Relaxed structures: CdSnSi2O7

In CdSnSi2O7, every Sn atom was replaced by Ti, Ge, Hf or Pb. Each began in the structure of CdSnSi2O7, and the atoms and the lattice relaxed within its symmetry.

CdGeSi2O7 (C2), held on the lattice of CdSnSi2O7, relaxed in PBE (VASP):
{"group": "C2", "cell": {"a": 6.856, "b": 8.64, "c": 4.714, "beta": 102.57}, "sites": [["Cd", "2a", 0, 0.7083, 0], ["Ge", "2a", 0, 0.3256, 0], ["O", "2b", 0, 0.9341, 0.5], ["O", "4c", 0.1191, 0.4969, 0.2794], ["O", "4c", 0.1699, 0.1657, 0.2379], ["O", "4c", 0.2316, 0.3575, 0.8114], ["Si", "4c", 0.2087, 0.9959, 0.4088]]}
